Relaxed structures: BaZnO2

In BaZnO2, every Ba atom was replaced by Ca or Sr. Each began in the structure of BaZnO2, and the atoms and the lattice relaxed within its symmetry.

BaZnO2 (P3121), relaxed in optB86b-vdW (VASP):
{"group": "P3_121", "cell": {"a": 5.886, "c": 6.728}, "sites": [["Ba", "3a", 0, 0.3452, "2/3"], ["O", "6c", 0.1204, 0.6999, 0.9564], ["Zn", "3b", 0, 0.4121, "1/6"]]}

BaZnO2 (P3121), relaxed in BEEF-vdW (VASP):
{"group": "P3_121", "cell": {"a": 5.976, "c": 6.839}, "sites": [["Ba", "3a", 0, 0.3447, "2/3"], ["O", "6c", 0.12, 0.7002, 0.9552], ["Zn", "3b", 0, 0.4128, "1/6"]]}

BaZnO2 (P3121), relaxed in r2SCAN+D3(BJ) (our DFT code):
{"group": "P3_121", "cell": {"a": 5.859, "c": 6.702}, "sites": [["Ba", "3a", 0, 0.3454, "2/3"], ["O", "6c", 0.1262, 0.7027, 0.9589], ["Zn", "3b", 0, 0.4152, "1/6"]]}

BaZnO2 (P3121), relaxed in vdW-DF-cx (SIESTA):
{"group": "P3_121", "cell": {"a": 5.87, "c": 6.694}, "sites": [["Ba", "3a", 0, 0.3458, "2/3"], ["O", "6c", 0.1204, 0.7005, 0.9568], ["Zn", "3b", 0, 0.413, "1/6"]]}

CaZnO2 (P3121), relaxed in PBEsol (our DFT code):
{"group": "P3_121", "cell": {"a": 5.443, "c": 6.362}, "sites": [["Ca", "3a", 0, 0.356, "2/3"], ["O", "6c", 0.0636, 0.6653, 0.9323], ["Zn", "3b", 0, 0.3941, "1/6"]]}

CaZnO2 (P3121), relaxed in optB86b-vdW (VASP):
{"group": "P3_121", "cell": {"a": 5.489, "c": 6.401}, "sites": [["Ca", "3a", 0, 0.3555, "2/3"], ["O", "6c", 0.0624, 0.665, 0.932], ["Zn", "3b", 0, 0.3926, "1/6"]]}

CaZnO2 (P3121), relaxed in BEEF-vdW (VASP):
{"group": "P3_121", "cell": {"a": 5.556, "c": 6.516}, "sites": [["Ca", "3a", 0, 0.3563, "2/3"], ["O", "6c", 0.0609, 0.6638, 0.9312], ["Zn", "3b", 0, 0.392, "1/6"]]}

CaZnO2 (P3121), relaxed in r2SCAN+D3(BJ) (our DFT code):
{"group": "P3_121", "cell": {"a": 5.449, "c": 6.338}, "sites": [["Ca", "3a", 0, 0.3546, "2/3"], ["O", "6c", 0.0658, 0.667, 0.9332], ["Zn", "3b", 0, 0.3944, "1/6"]]}

CaZnO2 (P3121), relaxed in HISS (our DFT code):
{"group": "P3_121", "cell": {"a": 5.455, "c": 6.368}, "sites": [["Ca", "3a", 0, 0.3549, "2/3"], ["O", "6c", 0.0675, 0.6673, 0.9332], ["Zn", "3b", 0, 0.3966, "1/6"]]}

CaZnO2 (P3121), relaxed in vdW-DF-cx (SIESTA):
{"group": "P3_121", "cell": {"a": 5.478, "c": 6.369}, "sites": [["Ca", "3a", 0, 0.3551, "2/3"], ["O", "6c", 0.0618, 0.6647, 0.9317], ["Zn", "3b", 0, 0.393, "1/6"]]}

SrZnO2 (P3121), relaxed in optB86b-vdW (VASP):
{"group": "P3_121", "cell": {"a": 5.705, "c": 6.538}, "sites": [["O", "6c", 0.0944, 0.6848, 0.9448], ["Sr", "3a", 0, 0.3488, "2/3"], ["Zn", "3b", 0, 0.4035, "1/6"]]}

SrZnO2 (P3121), relaxed in BEEF-vdW (VASP):
{"group": "P3_121", "cell": {"a": 5.78, "c": 6.659}, "sites": [["O", "6c", 0.0932, 0.6837, 0.9434], ["Sr", "3a", 0, 0.349, "2/3"], ["Zn", "3b", 0, 0.4032, "1/6"]]}

SrZnO2 (P3121), relaxed in r2SCAN+D3(BJ) (our DFT code):
{"group": "P3_121", "cell": {"a": 5.663, "c": 6.483}, "sites": [["O", "6c", 0.098, 0.6866, 0.9463], ["Sr", "3a", 0, 0.3483, "2/3"], ["Zn", "3b", 0, 0.4056, "1/6"]]}

SrZnO2 (P3121), relaxed in HISS (our DFT code):
{"group": "P3_121", "cell": {"a": 5.663, "c": 6.494}, "sites": [["O", "6c", 0.0987, 0.6869, 0.9455], ["Sr", "3a", 0, 0.3484, "2/3"], ["Zn", "3b", 0, 0.4085, "1/6"]]}

SrZnO2 (P3121), relaxed in vdW-DF-cx (SIESTA):
{"group": "P3_121", "cell": {"a": 5.686, "c": 6.489}, "sites": [["O", "6c", 0.0932, 0.6844, 0.9446], ["Sr", "3a", 0, 0.3487, "2/3"], ["Zn", "3b", 0, 0.4032, "1/6"]]}

SrZnO2 (P3121), held on the lattice of BaZnO2, relaxed in HSE06 (our DFT code):
{"group": "P3_121", "cell": {"a": 5.887, "c": 6.726}, "sites": [["O", "6c", 0.1017, 0.6864, 0.9442], ["Sr", "3a", 0, 0.3517, "2/3"], ["Zn", "3b", 0, 0.4123, "1/6"]]}

SrZnO2 (P3121), held on the lattice of BaZnO2, relaxed in PBEsol (our DFT code):
{"group": "P3_121", "cell": {"a": 5.843, "c": 6.678}, "sites": [["O", "6c", 0.1, 0.6861, 0.9442], ["Sr", "3a", 0, 0.3512, "2/3"], ["Zn", "3b", 0, 0.4104, "1/6"]]}

SrZnO2 (P3121), held on the lattice of BaZnO2, relaxed in r2SCAN (our DFT code):
{"group": "P3_121", "cell": {"a": 5.88, "c": 6.73}, "sites": [["O", "6c", 0.1045, 0.6881, 0.9461], ["Sr", "3a", 0, 0.3513, "2/3"], ["Zn", "3b", 0, 0.4118, "1/6"]]}

SrZnO2 (P3121), held on the lattice of BaZnO2, relaxed in optB86b-vdW (VASP):
{"group": "P3_121", "cell": {"a": 5.886, "c": 6.729}, "sites": [["O", "6c", 0.0986, 0.6858, 0.9441], ["Sr", "3a", 0, 0.3503, "2/3"], ["Zn", "3b", 0, 0.4079, "1/6"]]}

SrZnO2 (P3121), held on the lattice of BaZnO2, relaxed in BEEF-vdW (VASP):
{"group": "P3_121", "cell": {"a": 5.976, "c": 6.84}, "sites": [["O", "6c", 0.0974, 0.685, 0.9425], ["Sr", "3a", 0, 0.3509, "2/3"], ["Zn", "3b", 0, 0.4078, "1/6"]]}

SrZnO2 (P3121), held on the lattice of BaZnO2, relaxed in r2SCAN+D3(BJ) (our DFT code):
{"group": "P3_121", "cell": {"a": 5.859, "c": 6.702}, "sites": [["O", "6c", 0.1037, 0.688, 0.9461], ["Sr", "3a", 0, 0.3506, "2/3"], ["Zn", "3b", 0, 0.4111, "1/6"]]}

SrZnO2 (P3121), held on the lattice of BaZnO2, relaxed in HISS (our DFT code):
{"group": "P3_121", "cell": {"a": 5.863, "c": 6.696}, "sites": [["O", "6c", 0.1048, 0.688, 0.9456], ["Sr", "3a", 0, 0.3512, "2/3"], ["Zn", "3b", 0, 0.4136, "1/6"]]}

SrZnO2 (P3121), held on the lattice of BaZnO2, relaxed in vdW-DF-cx (SIESTA):
{"group": "P3_121", "cell": {"a": 5.869, "c": 6.695}, "sites": [["O", "6c", 0.0969, 0.6855, 0.9441], ["Sr", "3a", 0, 0.351, "2/3"], ["Zn", "3b", 0, 0.409, "1/6"]]}
